Relaxed structures: Cu2GaAlTe4

Biaxial strain was applied to Cu2GaAlTe4 in the (001) plane. Positive strain is tensile. The atoms and the rest of the lattice relaxed, so that the only stress is the imposed one.

Cu2GaAlTe4 (I-4), -0.5% biaxial strain in the (001) plane, relaxed in PBEsol (VASP):
{"group": "I-4", "cell": {"a": 5.965, "c": 12.026}, "sites": [["Al", "2b", 0, 0, 0.5], ["Cu", "2a", 0, 0, 0], ["Cu", "2c", 0, 0.5, 0.25], ["Ga", "2d", 0, 0.5, 0.75], ["Te", "8g", 0.2363, 0.2501, 0.1248]]}

Cu2GaAlTe4 (I-4), +0.5% biaxial strain in the (001) plane, relaxed in PBEsol (VASP):
{"group": "I-4", "cell": {"a": 6.025, "c": 11.887}, "sites": [["Al", "2b", 0, 0, 0.5], ["Cu", "2a", 0, 0, 0], ["Cu", "2c", 0, 0.5, 0.25], ["Ga", "2d", 0, 0.5, 0.75], ["Te", "8g", 0.2368, 0.2501, 0.1247]]}

Cu2GaAlTe4 (I-4), +1% biaxial strain in the (001) plane, relaxed in PBEsol (VASP):
{"group": "I-4", "cell": {"a": 6.055, "c": 11.817}, "sites": [["Al", "2b", 0, 0, 0.5], ["Cu", "2a", 0, 0, 0], ["Cu", "2c", 0, 0.5, 0.25], ["Ga", "2d", 0, 0.5, 0.75], ["Te", "8g", 0.237, 0.2501, 0.1247]]}

Cu2GaAlTe4 (I-4), +1% biaxial strain in the (001) plane, other dimensions held, relaxed in PBEsol (VASP):
{"group": "I-4", "cell": {"a": 6.055, "c": 11.956}, "sites": [["Al", "2b", 0, 0, 0.5], ["Cu", "2a", 0, 0, 0], ["Cu", "2c", 0, 0.5, 0.25], ["Ga", "2d", 0, 0.5, 0.75], ["Te", "8g", 0.2369, 0.2502, 0.1247]]}
